Relaxed structures: CoCrSi2

Films of CoCrSi2 with (100) faces were cut to different thicknesses. Each has the bulk's composition, and bare surfaces. The in-plane lattice was held at the bulk's, and all atoms relaxed.

The (100) surface of CoCrSi2 (P21), 4.6 Å film, spin-polarized, relaxed in PBE:
8
Lattice="4.5642 0 0 0 4.4503 0 0 0 16.7866" pbc="T T F"
Si 3.507 2.845 6.595
Co 3.046 0.626 6.839
Cr 0.667 1.609 7.831
Si 1.523 3.821 7.828
Si 3.077 1.595 8.959
Cr 3.934 3.835 8.955
Co 1.555 2.851 9.948
Si 1.094 0.62 10.192

The (100) surface of CoCrSi2 (P21), 9.1 Å film, spin-polarized, relaxed in PBE:
16
Lattice="4.5642 0 0 0 4.4503 0 0 0 21.3465" pbc="T T F"
Si 3.535 2.87 6.568
Co 2.953 0.652 6.78
Cr 0.59 1.581 7.917
Si 1.647 3.762 7.961
Cr 4.042 3.854 8.83
Si 2.959 1.556 8.861
Co 1.665 2.834 10.179
Si 0.755 0.691 10.305
Si 3.864 2.916 11.042
Co 2.954 0.609 11.167
Cr 0.577 1.629 12.516
Si 1.66 3.781 12.486
Si 2.972 1.537 13.385
Cr 4.028 3.806 13.43
Co 1.665 2.877 14.566
Si 1.084 0.645 14.779

The (100) surface of CoCrSi2 (P21), 13.7 Å film, spin-polarized, relaxed in PBE:
24
Lattice="4.5642 0 0 0 4.4503 0 0 0 25.9064" pbc="T T F"
Si 3.533 2.867 6.569
Co 2.952 0.65 6.782
Cr 0.587 1.572 7.919
Si 1.651 3.753 7.964
Cr 4.045 3.855 8.828
Si 2.957 1.556 8.866
Co 1.673 2.841 10.174
Si 0.764 0.689 10.306
Si 3.87 2.928 11.062
Co 2.948 0.61 11.162
Cr 0.609 1.621 12.494
Si 1.677 3.76 12.541
Si 2.96 1.535 13.366
Cr 4.028 3.846 13.412
Co 1.688 2.835 14.744
Si 0.767 0.702 14.844
Si 3.873 2.914 15.601
Co 2.964 0.616 15.733
Si 1.68 3.782 17.041
Cr 0.592 1.63 17.079
Si 2.986 1.528 17.943
Cr 4.05 3.797 17.988
Co 1.685 2.875 19.124
Si 1.104 0.642 19.338
